Monoclinic Mg2Ni2Ga3 from first principles

Mg2Ni2Ga3 was modelled from Mg2Ir2Ga3 (C2/m) by replacing Ir by Ni.

How was it computed?
We optimised the atoms and lattice with plane-wave r2SCAN in VASP, keeping the symmetry. For comparison we relaxed it with the machine-learned potential PET-OMat-S.

Computing times, on virtual CPUs of a shared AMD EPYC server
Method | k-points | One run
r2SCAN (VASP) | 11×11×6 | not given
PET-OMat-S | n/a | under 1 s on 1 CPU
PBEsol+DMFT (w2dynamics) | 10×10×6 | 8.8 min on 8 CPUs
One run is the wall time to compute the 7-atom cell from scratch, at fixed geometry with those k-points, plus any analysis of its bands, orbitals and charges, which differs between methods. DMFT's k-points and times are for primitive cells, which can have fewer atoms, and one run covers its bands and all the iterations of its loop.

The properties listed below are for a state with no moment on Ni. The density of states is a broadened average over interpolated bands, and can be 20% or more from the value at the Fermi level itself.

Where are the atoms?
The crystal is monoclinic, C2/m (No. 12), with a = 9.182 Å, b = 3.893 Å, c = 6.472 Å, β = 113.5°. Its sites are Mg 4i (0.347, 0, 0.209); Ga 2a (0, 0, 0), 4i (0.137, 0, 0.453); Ni 4i (0.626, 0, 0.199).

What is known of its stability?
At 0 K, PET-OMat-S finds no imaginary vibration in a supercell of 56 atoms.

What does the calculation predict?
Method | Formation energy (eV/atom) | Volume per atom (Å³) | Bulk modulus (GPa) | Density of states at E_F (states/eV per atom)
r2SCAN | −0.366 | 15.16 | n/a | 0.29
PET-OMat-S | −0.351 | 15.69 | 83 | n/a

It has no band gap in r2SCAN, and the states at the Fermi level are mainly Ni d and Ga p. Dynamical mean-field theory (PBEsol+DMFT in w2dynamics; U = 8.5 eV and J = 0.93 eV on Ni d) describes the paramagnet at 600 K. Such results depend on U and J. The paramagnet is a Fermi liquid. It has a mass enhancement of 1.1 and no large unscreened d moment.